Relaxed structures: Au8Al

One point defect at a time was put into Au8Al: Au vacancy (site 1 of 3); Au vacancy (site 3 of 3); C interstitial. The perfect cell has 27 atoms. Its lattice was held, and the atoms relaxed.

A neutral Au vacancy (site 1 of 3) in Au8Al (C2/m), 27-atom cell, relaxed in PBEsol:
{"group": "C2", "cell": {"a": 14.594, "b": 8.791, "c": 8.812, "beta": 126.79}, "sites": [["Al", "2a", 0, 0.3295, 0], ["Al", "4c", 0.1687, 0.8388, 0.6688], ["Au", "2a", 0, 0.0074, 0], ["Au", "4c", 0, 0.9956, 0.3369], ["Au", "4c", 0.0001, 0.3256, 0.6669], ["Au", "4c", 0.0001, 0.6757, 0.6615], ["Au", "4c", 0.1525, 0.4997, 0.9943], ["Au", "4c", 0.1532, 0.4989, 0.3113], ["Au", "4c", 0.1634, 0.8327, 0.9987], ["Au", "4c", 0.1637, 0.8325, 0.3281], ["Au", "4c", 0.1648, 0.4979, 0.6648], ["Au", "4c", 0.1725, 0.1559, 0.6728], ["Au", "4c", 0.1727, 0.1734, 0.0115], ["Au", "4c", 0.173, 0.173, 0.3344]]}

A neutral Au vacancy (site 1 of 3) in Au8Al (C2/m), 27-atom cell, relaxed in r2SCAN:
{"group": "C2", "cell": {"a": 14.555, "b": 9.044, "c": 8.865, "beta": 127.18}, "sites": [["Al", "2a", 0, 0.3193, 0], ["Al", "4c", 0.1705, 0.846, 0.6705], ["Au", "2a", 0, 0.0152, 0], ["Au", "4c", 0, 0.9962, 0.3366], ["Au", "4c", 0.0001, 0.6837, 0.6585], ["Au", "4c", 0.0002, 0.3142, 0.6646], ["Au", "4c", 0.1419, 0.499, 0.9835], ["Au", "4c", 0.1424, 0.4978, 0.3003], ["Au", "4c", 0.1606, 0.4935, 0.6606], ["Au", "4c", 0.163, 0.8353, 0.0003], ["Au", "4c", 0.1634, 0.8352, 0.3259], ["Au", "4c", 0.1789, 0.1765, 0.0197], ["Au", "4c", 0.1793, 0.1476, 0.6797], ["Au", "4c", 0.1794, 0.1757, 0.3391]]}

A neutral Au vacancy (site 3 of 3) in Au8Al (C2/m), 27-atom cell, relaxed in PBEsol:
26
Lattice="1.5246 -4.3957 7.1358 1.5246 4.3957 7.1358 -6.4796 -4.3957 3.4496" pbc="T T T"
Au -2.175 -1.421 1.287
Au -4.493 -3.027 2.44
Al -1.574 0.063 3.513
Au -1.633 -2.94 3.597
Au -3.778 -1.429 4.706
Au 0.909 0.109 4.668
Au 1.005 -2.949 4.784
Au -1.247 -1.187 5.86
Au -3.238 -2.949 7.035
Au 1.405 -1.35 7.079
Al -3.263 0.06 7.127
Au 1.396 1.55 7.074
Au -0.622 -2.947 8.258
Au -0.77 0.113 8.266
Au -2.831 -4.357 9.483
Au -2.831 -1.466 9.464
Au -0.01 -1.597 10.686
Au -2.034 -3.046 11.929
Au -2.177 -0.124 11.866
Au -4.454 -7.422 12.739
Au -4.442 -4.35 12.904
Au -4.447 -1.463 12.913
Au 0.464 -0.132 13.078
Al 2.958 -0.095 14.226
Au -1.686 -1.595 14.27
Au -3.841 -5.816 15.237

A neutral Au vacancy (site 3 of 3) in Au8Al (C2/m), 27-atom cell, relaxed in r2SCAN (doubtful: the cells may differ in a second way, such as a distortion that only some of them made, so their differences needn't come from the stated change):
26
Lattice="1.5681 -4.5222 7.1068 1.5681 4.5222 7.1068 -6.4837 -4.5222 3.3969" pbc="T T T"
Au -2.106 -1.411 1.242
Au -4.551 -3.08 2.617
Au -1.72 -2.853 3.663
Au 0.76 0.248 4.559
Au -5.923 -3.255 5.257
Au -1.252 -1.17 5.91
Al 1.478 4.289 6.918
Au -3.206 -3.252 6.988
Au 1.384 -1.255 6.984
Au 1.483 1.629 6.966
Au -5.212 -1.433 7.855
Au -0.565 -3.06 8.113
Au -0.778 0.268 8.255
Au -2.73 -1.498 9.298
Au 1.866 0.121 9.413
Au -2.694 -4.498 9.536
Al -0.092 -4.538 10.606
Au 0.172 -1.883 10.602
Au -1.991 -0.286 11.754
Au -1.965 -3.119 11.936
Au 2.621 1.469 11.889
Au -2.3 -5.871 12.086
Au -4.363 -1.532 12.842
Au 0.586 -0.219 12.919
Al -1.618 -4.31 14.289
Au -1.586 -1.658 14.302

A neutral C interstitial in Au8Al (C2/m), 27-atom cell, relaxed in PBEsol:
28
Lattice="1.5246 -4.3957 7.1358 1.5246 4.3957 7.1358 -6.4796 -4.3957 3.4496" pbc="T T T"
Au 0.401 -1.372 2.387
Al -1.65 -0.019 3.53
Au -3.719 -1.431 4.668
Au -1.086 -1.48 5.817
Au -1.153 1.381 5.827
Au -5.945 -2.939 5.859
Au -3.289 -2.956 7.053
C -2.352 -1.032 7.47
Au -5.42 -4.408 8.213
Au -0.442 -3.122 8.328
Au -5.408 -1.43 8.306
Au -0.602 -0.013 8.276
Au -0.621 2.893 8.276
Au -2.73 -4.42 9.439
Au -2.8 -1.491 9.504
Au -2.841 1.379 9.466
Au -4.91 -5.887 10.613
Au -4.928 -2.928 10.637
Al -4.904 -0.043 10.615
Au -0.118 1.44 10.646
Au -0.11 -1.511 10.651
Au -2.235 -2.976 11.807
Au -2.32 -0.034 11.844
Au -4.417 -4.425 12.998
Au 0.39 -0.038 13.048
Al -2.074 -4.083 14.072
Au -1.754 -1.508 14.211
Au -3.91 -2.988 15.429

A neutral C interstitial in Au8Al (C2/m), 27-atom cell, relaxed in r2SCAN (doubtful: the cells may differ in a second way, such as a distortion that only some of them made, so their differences needn't come from the stated change):
28
Lattice="1.5681 -4.5222 7.1068 1.5681 4.5222 7.1068 -6.4837 -4.5222 3.3969" pbc="T T T"
Au -2.155 -1.548 1.213
Au 0.242 -1.423 2.781
Au 1.026 -3.235 5.127
Au -1.032 -1.346 5.477
Au -5.915 -3.039 5.74
Au -3.165 -2.958 6.83
Au -3.333 -6.158 7.16
C -2.274 -1.013 7.239
Au -0.244 -3.236 7.968
Au -0.543 -0.024 8.124
Au -5.225 -4.33 8.218
Au -5.354 -1.494 8.242
Au -2.579 -4.395 9.297
Au -2.707 -1.543 9.353
Au -2.815 1.334 9.484
Au 2.113 -0.018 9.593
Au -4.771 -5.882 10.507
Al -0.167 -4.329 10.485
Au -0.075 -1.664 10.459
Au -0.201 1.262 10.623
Au -4.847 -2.886 10.703
Al -4.769 -0.258 10.68
Au -2.139 -5.918 11.625
Au -2.215 -3.054 11.798
Au -2.393 -0.212 11.852
Au 0.439 -3.058 12.876
Au 0.321 -0.226 12.934
Al -2.057 -4.191 14.078
